Relaxed structures: YSc3Zn8

One point defect at a time was put into YSc3Zn8: Sc vacancy (next to 1 Sc, 3 Y and 12 Zn); Zn vacancy (site 4 of 4); Y-on-Zn antisite (site 4 of 4). The perfect cell has 36 atoms. Its lattice was held, and the atoms relaxed.

YSc3Zn8 (P3m1), relaxed in r2SCAN:
{"group": "P3m1", "cell": {"a": 5.282, "c": 8.502}, "sites": [["Sc", "1a", 0, 0, 0.3796], ["Sc", "1c", "2/3", "1/3", 0.4907], ["Sc", "1c", "2/3", "1/3", 0.8633], ["Y", "1a", 0, 0, 0.9987], ["Zn", "1b", "1/3", "2/3", 0.4349], ["Zn", "1b", "1/3", "2/3", 0.9327], ["Zn", "3d", 0.1632, 0.3265, 0.6799], ["Zn", "3d", 0.5044, 0.0088, 0.1879]]}

YSc3Zn8 (P3m1), relaxed in PBEsol:
{"group": "P3m1", "cell": {"a": 5.255, "c": 8.387}, "sites": [["Sc", "1a", 0, 0, 0.6172], ["Sc", "1c", "2/3", "1/3", 0.1375], ["Sc", "1c", "2/3", "1/3", 0.512], ["Y", "1a", 0, 0, 0.0002], ["Zn", "1b", "1/3", "2/3", 0.067], ["Zn", "1b", "1/3", "2/3", 0.5656], ["Zn", "3d", 0.1636, 0.3272, 0.3195], ["Zn", "3d", 0.5041, 0.0083, 0.8129]]}

A neutral Sc vacancy (next to 1 Sc, 3 Y and 12 Zn) in YSc3Zn8 (P3m1), 36-atom cell, relaxed in r2SCAN:
{"group": "P31m", "cell": {"a": 9.148, "c": 8.502}, "sites": [["Sc", "1a", 0, 0, 0.5438], ["Sc", "2b", "1/3", "2/3", 0.4862], ["Sc", "2b", "1/3", "2/3", 0.8754], ["Sc", "3c", 0, 0.6714, 0.3768], ["Y", "3c", 0, 0.7077, 0.9822], ["Zn", "3c", 0, 0.1599, 0.2112], ["Zn", "3c", 0, 0.346, 0.4342], ["Zn", "3c", 0, 0.3583, 0.9286], ["Zn", "3c", 0, 0.5151, 0.6792], ["Zn", "6d", 0.1659, 0.3425, 0.6756], ["Zn", "6d", 0.1685, 0.5033, 0.1819]]}

A neutral Sc vacancy (next to 1 Sc, 3 Y and 12 Zn) in YSc3Zn8 (P3m1), 36-atom cell, relaxed in PBEsol:
{"group": "P31m", "cell": {"a": 9.102, "c": 8.387}, "sites": [["Sc", "1a", 0, 0, 0.4632], ["Sc", "2b", "1/3", "2/3", 0.1226], ["Sc", "2b", "1/3", "2/3", 0.5114], ["Sc", "3c", 0, 0.3305, 0.624], ["Y", "3c", 0, 0.2929, 0.0184], ["Zn", "3c", 0, 0.4855, 0.3199], ["Zn", "3c", 0, 0.6433, 0.0701], ["Zn", "3c", 0, 0.6534, 0.5662], ["Zn", "3c", 0, 0.8387, 0.7905], ["Zn", "6d", 0.1656, 0.8244, 0.3247], ["Zn", "6d", 0.1688, 0.6648, 0.8175]]}

A neutral Zn vacancy (site 4 of 4) in YSc3Zn8 (P3m1), 36-atom cell, relaxed in r2SCAN:
35
Lattice="0 0 8.5019 0 9.1481 0 -7.9225 -4.5741 0" pbc="T T T"
Zn -6.667 -2.25 1.616
Zn -2.622 -0.031 1.59
Zn -6.566 2.286 1.59
Zn -4.002 2.301 1.58
Zn -1.321 2.344 1.584
Zn -5.27 4.536 1.622
Zn -0.05 4.546 1.584
Zn -3.923 6.87 1.622
Zn -1.353 6.889 1.58
Sc -7.863 -4.531 3.25
Sc -5.289 -0.073 3.25
Sc -2.685 4.6 3.26
Zn -5.296 -3.041 3.702
Zn -2.645 1.533 3.69
Zn -0.009 6.099 3.69
Sc -2.576 -1.459 4.156
Sc -5.306 2.96 4.156
Sc -0.031 3.067 4.168
Zn -5.204 -1.569 5.8
Zn -6.579 0.704 5.778
Zn -3.985 0.725 5.779
Zn -1.258 0.771 5.778
Zn -7.902 3.089 5.779
Zn -2.678 3.097 5.765
Zn -6.525 5.291 5.8
Zn -1.38 5.345 5.765
Sc -0.017 3.059 7.333
Sc -2.581 -1.446 7.359
Sc -5.32 2.958 7.359
Zn -2.645 1.534 7.924
Zn -0.011 6.098 7.924
Zn -5.321 -3.027 7.972
Y -2.703 4.61 8.397
Y -7.875 -4.538 8.493
Y -5.289 -0.059 8.493

A neutral Zn vacancy (site 4 of 4) in YSc3Zn8 (P3m1), 36-atom cell, relaxed in PBEsol:
35
Lattice="0 0 8.3873 0 9.1022 0 -7.8827 -4.5511 0" pbc="T T T"
Zn -6.634 -2.238 1.593
Zn -2.61 -0.027 1.56
Zn -6.536 2.274 1.56
Zn -3.979 2.289 1.552
Zn -1.314 2.329 1.556
Zn -5.245 4.514 1.594
Zn -0.047 4.524 1.556
Zn -3.904 6.837 1.594
Zn -1.344 6.853 1.552
Sc -7.82 -4.504 3.231
Sc -5.265 -0.078 3.231
Sc -2.684 4.584 3.238
Zn -2.633 1.523 3.638
Zn -0.008 6.07 3.638
Zn -5.263 -3.03 3.651
Sc -2.558 -1.449 4.081
Sc -5.279 2.94 4.081
Sc -0.045 3.06 4.092
Zn -5.168 -1.57 5.728
Zn -6.55 0.699 5.704
Zn -3.963 0.723 5.706
Zn -1.253 0.772 5.704
Zn -7.863 3.071 5.706
Zn -2.67 3.084 5.691
Zn -6.479 5.26 5.728
Zn -1.378 5.321 5.691
Sc -0.016 3.043 7.229
Sc -2.566 -1.437 7.263
Sc -5.293 2.941 7.263
Zn -2.632 1.525 7.815
Zn -0.009 6.067 7.815
Zn -5.292 -3.013 7.869
Y -2.691 4.588 8.288
Y -7.833 -4.513 8.38
Y -5.263 -0.062 8.38

A neutral Y-on-Zn antisite (site 4 of 4) in YSc3Zn8 (P3m1), 36-atom cell, relaxed in r2SCAN:
36
Lattice="0 0 8.5019 0 9.1481 0 -7.9225 -4.5741 0" pbc="T T T"
Y -2.616 4.56 0.045
Zn -6.692 -2.235 1.591
Zn -2.609 -0.064 1.581
Zn -6.531 2.292 1.581
Zn -3.985 2.264 1.588
Zn -1.306 2.301 1.6
Zn -5.259 4.513 1.621
Zn -0.005 4.555 1.6
Zn -3.897 6.872 1.621
Zn -1.312 6.893 1.588
Sc -2.624 4.564 3.113
Sc -7.899 -4.554 3.213
Sc -5.288 -0.031 3.213
Zn -5.407 -2.977 3.59
Zn -2.656 1.483 3.673
Zn -7.894 1.559 3.673
Sc -2.572 -1.465 4.133
Sc -5.299 2.96 4.133
Sc -0.024 3.063 4.181
Zn -6.764 -3.777 5.772
Zn -5.393 -1.402 5.772
Zn -3.99 0.718 5.777
Zn -1.313 0.743 5.777
Zn -6.582 0.766 5.777
Zn -2.592 2.976 5.782
Zn -7.899 3.096 5.777
Y -3.977 5.345 5.808
Zn -1.233 5.33 5.782
Sc 0 3.05 7.348
Sc -2.56 -1.45 7.409
Sc -5.306 2.943 7.409
Zn -7.893 1.545 7.949
Zn -2.644 1.489 7.949
Zn -5.355 -3.007 8.074
Y -5.275 -0.047 8.487
Y -7.878 4.592 8.487

A neutral Y-on-Zn antisite (site 4 of 4) in YSc3Zn8 (P3m1), 36-atom cell, relaxed in PBEsol:
36
Lattice="0 0 8.3873 0 9.1022 0 -7.8827 -4.5511 0" pbc="T T T"
Y -2.605 4.538 0.054
Zn -6.662 -2.222 1.566
Zn -2.605 -0.06 1.555
Zn -6.506 2.286 1.555
Zn -3.968 2.257 1.563
Zn -1.3 2.289 1.573
Zn -5.241 4.5 1.589
Zn -0.005 4.532 1.573
Zn -3.89 6.839 1.589
Zn -1.311 6.859 1.563
Sc -2.61 4.541 3.077
Sc -7.865 -4.531 3.191
Sc -5.264 -0.025 3.191
Zn -5.383 -2.96 3.553
Zn -2.642 1.475 3.621
Zn -7.854 1.551 3.621
Sc -2.571 -1.467 4.07
Sc -5.271 2.96 4.07
Sc -0.02 3.046 4.11
Zn -6.71 -3.761 5.704
Zn -5.353 -1.411 5.704
Zn -3.968 0.724 5.703
Zn -1.305 0.727 5.701
Zn -6.538 0.767 5.701
Zn -2.548 2.956 5.704
Zn -7.866 3.075 5.703
Y -3.927 5.301 5.736
Zn -1.206 5.28 5.704
Sc -2.561 -1.45 7.306
Sc -5.281 2.943 7.306
Sc 0 3.034 7.253
Zn -7.855 1.537 7.839
Zn -2.631 1.483 7.839
Zn -5.348 -2.98 7.945
Y -5.252 -0.035 8.372
Y -7.851 4.566 8.372
